Crystal record: YSc2Hf3N6 (C2/m)

The starting structure is a calculated one from the Alexandria database (agm004629299).

How was it computed?
Structure relaxed by r2SCAN in the program VASP. Relaxed separately: the machine-learned potential PET-OMAD-S.

Computing times, on virtual CPUs of a shared Intel Xeon server
Method | k-points | One run
r2SCAN (VASP) | 7×7×6 | not given
r2SCAN (GPAW) | 7×7×6 | 28 min on 8 CPUs
PET-OMAD-S | n/a | under 1 s on 1 CPU
One run is the wall time to compute the 12-atom cell from scratch, at fixed geometry with those k-points, plus any analysis of its bands, orbitals and charges, which differs between methods.

The density of states is a broadened average over interpolated bands, and can be 20% or more from the value at the Fermi level itself.

What does the calculation predict?
Property | r2SCAN | PET-OMAD-S
Formation energy (eV/atom) | −2.124 | −2.047
Volume per atom (Å³) | 11.94 | 11.72
Bulk modulus (GPa) | n/a | 225
Density of states within 0.4 eV of E_F (states/eV per atom) | 0.23 | n/a

It has no band gap in r2SCAN, and the states at the Fermi level are mainly Hf d and Sc d.

What is known of its stability?
At 0 K, PET-OMAD-S finds no imaginary vibration at the zone centre.

Where are the atoms?
The crystal is monoclinic (C2/m). Its primitive cell in POSCAR format:
YSc2Hf3N6
1.0
0.9259 -2.6358 -4.8386
0.9259 -2.6358 4.8386
-5.618 -0.0017 0
N Sc Y Hf
6 2 1 3
Direct
0.2538 0.2538 0.7368
0.7462 0.7462 0.2632
0.9122 0.5708 0.7362
0.0878 0.4292 0.2638
0.4292 0.0878 0.2638
0.5708 0.9122 0.7362
0.6667 0.3333 0
0.3333 0.6667 0
0 0 0
0.5 0.5 0.5
0.8322 0.1678 0.5
0.1678 0.8322 0.5